Relaxed structures: Cs2Ca2AsSb

In Cs2Ca2AsSb, a fraction x of the Cs atoms was replaced by Rb. Every composition used one cell of 12 atoms with 4 of these sites, and the atoms and the lattice relaxed.

Cs2Ca2AsSb (P4mm), relaxed in vdW-DF2 (VASP):
{"group": "P4mm", "cell": {"a": 5.388, "c": 8.817}, "sites": [["As", "1a", 0, 0, 0.8099], ["Ca", "2c", 0, 0.5, 0.647], ["Cs", "1a", 0, 0, 0.2633], ["Cs", "1b", 0.5, 0.5, 0.0026], ["Sb", "1b", 0.5, 0.5, 0.4495]]}

Cs2Ca2AsSb (P4mm), relaxed in r2SCAN+SOC (our DFT code):
{"group": "P4mm", "cell": {"a": 5.309, "c": 8.59}, "sites": [["As", "1b", 0.5, 0.5, 0.8093], ["Ca", "2c", 0, 0.5, 0.6472], ["Cs", "1a", 0, 0, 0.0022], ["Cs", "1b", 0.5, 0.5, 0.2639], ["Sb", "1a", 0, 0, 0.4496]]}

Cs2Ca2AsSb (P4mm), relaxed in LDA (CP2K):
{"group": "P4mm", "cell": {"a": 5.18, "c": 8.306}, "sites": [["As", "1a", 0, 0, 0.8151], ["Ca", "2c", 0, 0.5, 0.6478], ["Cs", "1a", 0, 0, 0.2654], ["Cs", "1b", 0.5, 0.5, 0.9981], ["Sb", "1b", 0.5, 0.5, 0.4453]]}

Cs3RbCa4As2Sb2 (I4mm), relaxed in PBEsol (our DFT code):
{"group": "I4mm", "cell": {"a": 7.419, "c": 16.683}, "sites": [["As", "4b", 0, 0.5, 0.4069], ["Ca", "8c", 0.2496, 0.2496, 0.324], ["Cs", "2a", 0, 0, 0.5016], ["Cs", "4b", 0, 0.5, 0.1319], ["Rb", "2a", 0, 0, 0.9996], ["Sb", "2a", 0, 0, 0.2206], ["Sb", "2a", 0, 0, 0.724]]}

Cs3RbCa4As2Sb2 (I4mm), relaxed in vdW-DF2 (VASP):
{"group": "I4mm", "cell": {"a": 7.615, "c": 17.387}, "sites": [["As", "4b", 0, 0.5, 0.4062], ["Ca", "8c", 0.2497, 0.2497, 0.324], ["Cs", "2a", 0, 0, 0.5028], ["Cs", "4b", 0, 0.5, 0.1305], ["Rb", "2a", 0, 0, 0.9996], ["Sb", "2a", 0, 0, 0.2217], ["Sb", "2a", 0, 0, 0.7259]]}

Cs3RbCa4As2Sb2 (I4mm), relaxed in r2SCAN+SOC (our DFT code):
{"group": "I4mm", "cell": {"a": 7.504, "c": 16.971}, "sites": [["As", "4b", 0, 0.5, 0.4057], ["Ca", "8c", 0.2496, 0.2496, 0.324], ["Cs", "2a", 0, 0, 0.5025], ["Cs", "4b", 0, 0.5, 0.1311], ["Rb", "2a", 0, 0, 0.9995], ["Sb", "2a", 0, 0, 0.222], ["Sb", "2a", 0, 0, 0.7259]]}

Cs3RbCa4As2Sb2 (I4mm), relaxed in LDA (CP2K):
{"group": "I4mm", "cell": {"a": 7.328, "c": 16.434}, "sites": [["As", "4b", 0, 0.5, 0.408], ["Ca", "8c", 0.2497, 0.2497, 0.3242], ["Cs", "2a", 0, 0, 0.5], ["Cs", "4b", 0, 0.5, 0.1319], ["Rb", "2a", 0, 0, 0.9993], ["Sb", "2a", 0, 0, 0.2202], ["Sb", "2a", 0, 0, 0.7234]]}

CsRbCa2AsSb (P4mm), relaxed in PBEsol (our DFT code):
{"group": "P4mm", "cell": {"a": 5.218, "c": 8.337}, "sites": [["As", "1a", 0, 0, 0.8154], ["Ca", "2c", 0, 0.5, 0.6465], ["Cs", "1b", 0.5, 0.5, 0.9999], ["Rb", "1a", 0, 0, 0.2699], ["Sb", "1b", 0.5, 0.5, 0.4412]]}

CsRbCa2AsSb (P4mm), relaxed in vdW-DF2 (VASP):
{"group": "P4mm", "cell": {"a": 5.348, "c": 8.68}, "sites": [["As", "1b", 0.5, 0.5, 0.8142], ["Ca", "2c", 0, 0.5, 0.6457], ["Cs", "1a", 0, 0, 0.0025], ["Rb", "1b", 0.5, 0.5, 0.2681], ["Sb", "1a", 0, 0, 0.4432]]}

CsRbCa2AsSb (P4mm), relaxed in r2SCAN+SOC (our DFT code):
{"group": "P4mm", "cell": {"a": 5.275, "c": 8.475}, "sites": [["As", "1a", 0, 0, 0.8128], ["Ca", "2c", 0, 0.5, 0.6461], ["Cs", "1b", 0.5, 0.5, 0.001], ["Rb", "1a", 0, 0, 0.2695], ["Sb", "1b", 0.5, 0.5, 0.4438]]}

CsRbCa2AsSb (P4mm), relaxed in LDA (CP2K):
{"group": "P4mm", "cell": {"a": 5.146, "c": 8.218}, "sites": [["As", "1a", 0, 0, 0.8198], ["Ca", "2c", 0, 0.5, 0.6469], ["Cs", "1b", 0.5, 0.5, 0.9985], ["Rb", "1a", 0, 0, 0.2663], ["Sb", "1b", 0.5, 0.5, 0.4409]]}

CsRb3Ca4As2Sb2 (I4mm), relaxed in PBEsol (our DFT code):
{"group": "I4mm", "cell": {"a": 7.374, "c": 16.468}, "sites": [["As", "4b", 0, 0.5, 0.409], ["Ca", "8c", 0.2495, 0.2495, 0.8236], ["Cs", "2a", 0, 0, 0.0009], ["Rb", "2a", 0, 0, 0.4995], ["Rb", "4b", 0, 0.5, 0.1334], ["Sb", "2a", 0, 0, 0.2217], ["Sb", "2a", 0, 0, 0.718]]}

CsRb3Ca4As2Sb2 (I4mm), relaxed in vdW-DF2 (VASP):
{"group": "I4mm", "cell": {"a": 7.552, "c": 17.083}, "sites": [["As", "4b", 0, 0.5, 0.409], ["Ca", "8c", 0.2496, 0.2496, 0.8235], ["Cs", "2a", 0, 0, 0.0024], ["Rb", "2a", 0, 0, 0.5], ["Rb", "4b", 0, 0.5, 0.132], ["Sb", "2a", 0, 0, 0.2229], ["Sb", "2a", 0, 0, 0.7182]]}

CsRb3Ca4As2Sb2 (I4mm), relaxed in r2SCAN+SOC (our DFT code):
{"group": "I4mm", "cell": {"a": 7.453, "c": 16.705}, "sites": [["As", "4b", 0, 0.5, 0.4081], ["Ca", "8c", 0.2495, 0.2495, 0.8235], ["Cs", "2a", 0, 0, 0.0017], ["Rb", "2a", 0, 0, 0.4994], ["Rb", "4b", 0, 0.5, 0.1329], ["Sb", "2a", 0, 0, 0.2232], ["Sb", "2a", 0, 0, 0.7189]]}

CsRb3Ca4As2Sb2 (I4mm), relaxed in LDA (CP2K):
{"group": "I4mm", "cell": {"a": 7.274, "c": 16.231}, "sites": [["As", "4b", 0, 0.5, 0.4108], ["Ca", "8c", 0.2495, 0.2495, 0.8238], ["Cs", "2a", 0, 0, 0.0003], ["Rb", "2a", 0, 0, 0.4994], ["Rb", "4b", 0, 0.5, 0.1317], ["Sb", "2a", 0, 0, 0.2217], ["Sb", "2a", 0, 0, 0.7175]]}

Rb2Ca2AsSb (P4mm), relaxed in r2SCAN (our DFT code):
{"group": "P4mm", "cell": {"a": 5.262, "c": 8.249}, "sites": [["As", "1b", 0.5, 0.5, 0.8187], ["Ca", "2c", 0, 0.5, 0.6477], ["Rb", "1a", 0, 0, 0.0016], ["Rb", "1b", 0.5, 0.5, 0.2638], ["Sb", "1a", 0, 0, 0.44]]}

Rb2Ca2AsSb (P4mm), relaxed in vdW-DF2 (VASP):
{"group": "P4mm", "cell": {"a": 5.331, "c": 8.421}, "sites": [["As", "1b", 0.5, 0.5, 0.8209], ["Ca", "2c", 0, 0.5, 0.6477], ["Rb", "1a", 0, 0, 0.0026], ["Rb", "1b", 0.5, 0.5, 0.2617], ["Sb", "1a", 0, 0, 0.4387]]}

Rb2Ca2AsSb (P4mm), relaxed in r2SCAN+SOC (our DFT code):
{"group": "P4mm", "cell": {"a": 5.262, "c": 8.248}, "sites": [["As", "1a", 0, 0, 0.8187], ["Ca", "2c", 0, 0.5, 0.6477], ["Rb", "1a", 0, 0, 0.2637], ["Rb", "1b", 0.5, 0.5, 0.0016], ["Sb", "1b", 0.5, 0.5, 0.44]]}

Rb2Ca2AsSb (P4mm), relaxed in LDA (CP2K):
{"group": "P4mm", "cell": {"a": 5.141, "c": 8.028}, "sites": [["As", "1b", 0.5, 0.5, 0.8228], ["Ca", "2c", 0, 0.5, 0.6481], ["Rb", "1a", 0, 0, 0.0016], ["Rb", "1b", 0.5, 0.5, 0.2615], ["Sb", "1a", 0, 0, 0.4374]]}
